Relaxed structures: Cs2Pb2Cl3I3

Hydrostatic pressure was applied to Cs2Pb2Cl3I3. The atoms and the lattice relaxed at each pressure.

Cs2Pb2Cl3I3 (P-4m2), unstable to distortion according to a learned potential, relaxed in PBE:
{"group": "P-4m2", "cell": {"a": 6.098, "c": 12.251}, "sites": [["Cl", "1a", 0, 0, 0], ["Cl", "2g", 0, 0.5, 0.7904], ["Cs", "1b", 0.5, 0.5, 0], ["Cs", "1c", 0.5, 0.5, 0.5], ["I", "1d", 0, 0, 0.5], ["I", "2g", 0, 0.5, 0.2661], ["Pb", "2e", 0, 0, 0.2294]]}

Cs2Pb2Cl3I3 (P-4m2), at 1.5 GPa, relaxed in PBE:
{"group": "P-4m2", "cell": {"a": 5.931, "c": 12.01}, "sites": [["Cl", "1a", 0, 0, 0], ["Cl", "2g", 0, 0.5, 0.7939], ["Cs", "1b", 0.5, 0.5, 0], ["Cs", "1c", 0.5, 0.5, 0.5], ["I", "1d", 0, 0, 0.5], ["I", "2g", 0, 0.5, 0.2759], ["Pb", "2e", 0, 0, 0.2299]]}

Cs2Pb2Cl3I3 (P-4m2), at 3 GPa, relaxed in PBE:
{"group": "P-4m2", "cell": {"a": 5.809, "c": 11.831}, "sites": [["Cl", "1a", 0, 0, 0], ["Cl", "2g", 0, 0.5, 0.7963], ["Cs", "1b", 0.5, 0.5, 0], ["Cs", "1c", 0.5, 0.5, 0.5], ["I", "1d", 0, 0, 0.5], ["I", "2g", 0, 0.5, 0.2812], ["Pb", "2e", 0, 0, 0.23]]}

Cs2Pb2Cl3I3 (P-4m2), at 6 GPa, relaxed in PBE:
{"group": "P-4m2", "cell": {"a": 5.634, "c": 11.565}, "sites": [["Cl", "1a", 0, 0, 0], ["Cl", "2g", 0, 0.5, 0.7995], ["Cs", "1b", 0.5, 0.5, 0], ["Cs", "1c", 0.5, 0.5, 0.5], ["I", "1d", 0, 0, 0.5], ["I", "2g", 0, 0.5, 0.2874], ["Pb", "2e", 0, 0, 0.23]]}
